Tetragonal Mg5S4Te from first principles

This crystal was modelled from Zn5S4Te (I-4; itself made from ZnS by substitution) by replacing Zn by Mg.

VASP relaxed the cell in HSE06, with PBE PAW potentials (Mg, S, Te_GW), a 450 eV cutoff, Gaussian smearing of 0.02 eV, 25% exact exchange screened at 0.2 1/Å, and energies, forces and stresses corrected to twice the k-points along each axis by r2SCAN's change. A copy was also relaxed with r2SCAN (VASP) and the machine-learned potential SevenNet-0.

Computing times, on virtual CPUs of a shared AMD EPYC server
Method | k-points | One run
HSE06 (VASP) | 3×3×3 | 4.8 min on 4 CPUs
r2SCAN (VASP) | 6×6×6 | 3.2 min on 4 CPUs
r2SCAN+rVV10 (VASP) | 6×6×6 | 15 min on 2 CPUs
v2-sregTM (VASP) | 6×6×6 | 6.6 min on 1 CPU
DD-RSH-CAM (VASP) | 3×3×3 | 3.3 min on 4 CPUs
SevenNet-0 | n/a | under 1 s on 1 CPU
One run is the wall time to compute the 10-atom cell from scratch, at fixed geometry with those k-points, plus any analysis of its bands, orbitals and charges, which differs between methods. One run of DD-RSH-CAM (VASP) leaves out the run for its permittivity. Semilocal runs correct the energies, forces and stresses of HSE06 (VASP) for a coarse k-mesh, and a single run's time leaves them out.

Spin-orbit coupling is left out of the properties listed below, though the crystal holds Te. The formation energy's elemental references include the S8 molecule. The HSE06 k-mesh is coarse, which can put its gap about 0.05 eV off.

The crystal is tetragonal (I-4). Its primitive cell in fractional coordinates:
a, b, c = 7.107, 7.107, 7.107 Å; α, β, γ = 99.66°, 99.66°, 131.65°
S 0.6508 0.5558 0.7081
S 0.8477 0.9427 0.2919
S 0.4442 0.1523 0.095
S 0.0573 0.3492 0.905
Mg 0.7564 0.5824 0.3944
Mg 0.4176 0.812 0.174
Mg 0 0 0
Mg 0.638 0.2436 0.826
Mg 0.188 0.362 0.6056
Te 0.25 0.75 0.5

Band gap (eV): HSE06 gives 3.86, r2SCAN gives 3.55
Formation energy (eV/atom): HSE06 gives −1.421, r2SCAN gives −1.512, SevenNet-0 gives −1.287
Volume per atom (Å³): HSE06 gives 24.47, r2SCAN gives 24.45, SevenNet-0 gives 24.92
Bulk modulus (GPa): SevenNet-0 gives 47

In HSE06 the gap is nearly direct; the conduction edge is mainly S s and Mg s.

At 0 K, SevenNet-0 finds no imaginary vibration in a supercell of 80 atoms.